Computed properties of Ba2MgS2Br2 (I4/mmm)

This crystal was modelled from Ba2MgS2I2 (I4/mmm) by replacing I by Br.

The geometry is from r2SCAN (VASP, 520 eV cutoff) under symmetry constraints. Single-point runs followed with the hybrid HSE06 (VASP).

Computing times, on virtual CPUs of a shared Intel Xeon server
Method | k-points | One run
r2SCAN (VASP) | 5×5×5 | not given
GLLB-SC (GPAW) | 5×5×5 | 3.6 min on 2 CPUs
MGGAC (VASP) | 5×5×5 | not given
TPSSh (VASP) | 3×3×3 | not given
HSE06 (VASP) | 3×3×3 | not given
HSE06+BSE (VASP) | 5×5×5 | not given
One run is the wall time to compute the 7-atom cell from scratch, at fixed geometry with those k-points, plus any analysis of its bands, orbitals and charges, which differs between methods. The time of a method with +BSE in its name includes its semilocal bands and screening, but not the run whose gap it borrows.

The formation energy's elemental references include the Br2 molecule and the S8 molecule. For the thermal conductivity, force constants were fitted to randomly displaced supercells, with k-meshes of their own, for the phonons' Boltzmann equation with three-phonon, four-phonon and isotope scattering. The crystal is perfect, ordered and at its 0 K volume, and conduction and scattering by electrons are left out. With r2SCAN or PBEsol, half of about 90 measured crystals came within a fifth and nine in ten within a factor of 2, not counting the softest and most anharmonic, for which no value is given. Heat that tunnels between modes is added, by Wigner's formula. Where no program gave Born charges under r2SCAN, PBEsol's were used, which in eleven tests changed a value by up to 4%. Where vibrations are sensitive to thermal motion, as here, PBEsol has typically come out a sixth too low. A random alloy can conduct several times less than an ordered one, and tens of times less if its masses differ widely.

Method | Band gap (eV) | Formation energy (eV/atom) | Volume per atom (Å³) | Mean lattice thermal conductivity at 300 K (W/(m K))
r2SCAN | 2.94 | −2.301 | 29.36 | 1.24
HSE06 | 3.41 | n/a | n/a | n/a

In r2SCAN the gap is indirect; the valence edge is mainly S p; the conduction edge is mainly Ba d and Mg s. GLLB-SC in the program GPAW disagrees on the band gap, giving 4.68 eV. Excitons were added by the Bethe-Salpeter equation (HSE06+BSE, in VASP), on r2SCAN bands moved rigidly to the gap of HSE06. In tests, such excitons' binding energies lay 10 to 90% above those of published calculations. The ions are held still. In a polar crystal their screening weakens the real binding, at times severalfold if it is well under 1 eV. The equation's k-mesh and limited bands can put its refractive index 5% off, or 10% near the absorption edge. HSE06's gap is often 1 to 3 eV too narrow in a wide-gap crystal, and about 1 eV in a thin film, which puts the excitons too low by as much, and an index up to 15% too high. In HSE06+BSE, the lowest direct exciton's binding energy is 0.54 eV and the mean refractive index at 589 nm is 2.21. The binding energy counts from the smallest direct gap, and that exciton is dark or weak.

At 0 K, r2SCAN finds no imaginary vibration at the zone centre.

{"space_group": "I4/mmm (No. 139)", "abc_angstrom": [4.961, 4.961, 16.702], "angles": [90, 90, 90], "sites": [["Mg", "2a", 0, 0, 0], ["S", "4c", 0, 0.5, 0], ["Br", "4e", 0, 0, 0.1796], ["Ba", "4e", 0, 0, 0.3806]]}